Magnetic moments of NaCrZn3Si (C2/m)

The starting structure is that of NaPd3Si2 (Imm2), with the Si on one of its sites replaced by Cr, and Pd replaced by Zn.

VASP relaxed the atoms and the lattice in PBE, with PBE PAW potentials (Na_pv, Si, Cr_pv, Zn), a 520 eV cutoff, Gaussian smearing of 0.1 eV and 4×4×4 k-points along the computed cell's own vectors. The spins are collinear and spin–orbit coupling is left out, so no moment has an orbital part. An atom's moment is the part within a sphere round it, so the atoms' moments needn't add up to the cell's. In a test, such moments on V to Ni lay typically 0.2 to 0.4 μB from measured ordered moments. In a test, a search of spin orders like the one below ended with antiparallel spins for three in four known antiferromagnets, and with parallel ones for seven in eight ferromagnets.

Computing times, on virtual CPUs of a shared server
Method | k-points | Work | Runs | Total CPU time
PBE (VASP) | 4×4×4 | 1 cell of 24 atoms, relaxed | 11 | 8.7 h
A total includes any relaxation, mostly from another method's geometry, and further runs for band edges, spin states, other properties or references, whose cells and meshes can differ.

The atoms moved far, or the cell changed much in shape, as it relaxed. So its bonds may not be those of the starting structure. The relaxed crystal lies within 0.1 Å of the higher symmetry Immm. In a test of crystals so near a higher symmetry, about one in twenty had stopped over 1 meV per atom short of its minimum. The PBE formation energy is against the pure elements, each relaxed by the same method, and has no fitted corrections. In a test on known compounds, such values lay typically 0.05 eV per atom from measured enthalpies, and over 0.18 in one case of ten.

Property | Method and value
Net spin moment of the 24-atom cell | PBE gives 0.00 μB
Formation energy | PBE gives 0.178 eV/atom
Volume | PBE gives 17.86 Å³ per atom

In PBE the state given has antiparallel spins that cancel, and no gap or one of under 0.1 eV. Its spins started with sizes of 3 μB on Cr. The cell was doubled to hold this order. The crystal was first relaxed from a start with parallel spins, and two other patterns of signs were then tried at that geometry. The lower lay 36 meV per atom of Cr below the first state, so it was relaxed in its turn and is the one given. The first had parallel spins, with a net moment of 12.93 μB for this cell. An order that wasn't tried may lie lower. The relaxation kept the symmetry of the atoms and their starting spins. Any distortions of under 0.02 Å were then averaged out. The crystal started in the space group Imm2 and ended in C2/m. That change may belong to this one state at 0 K, and need not be seen in a sample.

As the formation energy is positive, the crystal is unstable against its elements in this method.

The crystal is monoclinic (C2/m). Its 24-atom cell in fractional coordinates:
a, b, c = 7.023, 7.023, 9.946 Å; α, β, γ = 71.56°, 69.9°, 93.75°
Na 0.9994 0 0.0006
Na 0.2494 0.5 0.2506
Na 0.4994 0 0.5006
Na 0.7494 0.5 0.7506
Si 0.542 0.7926 0.2506
Si 0.9568 0.2074 0.2506
Si 0.042 0.7926 0.7506
Si 0.4568 0.2074 0.7506
Cr 0.8092 0.3098 0.5006
Cr 0.1895 0.6902 0.5006
Cr 0.3092 0.3098 0.0006
Cr 0.6895 0.6902 0.0006
Zn 0.4994 0 0.0006
Zn 0.7494 0.5 0.2506
Zn 0.2494 0 0.2506
Zn 0.8837 0.7272 0.3892
Zn 0.6151 0.2728 0.1121
Zn 0.9994 0.5 0.0006
Zn 0.9994 0 0.5006
Zn 0.2494 0.5 0.7506
Zn 0.7494 0 0.7506
Zn 0.3837 0.7272 0.8892
Zn 0.1151 0.2728 0.6121
Zn 0.4994 0.5 0.5006

Spin moments in μB, in the same order of atoms:
PBE: 0.00 0.00 0.00 0.00 0.00 0.00 0.00 0.00 3.01 −3.01 −3.01 3.01 0.00 −0.04 0.04 0.00 0.00 0.00 0.00 0.04 −0.04 0.00 0.00 0.00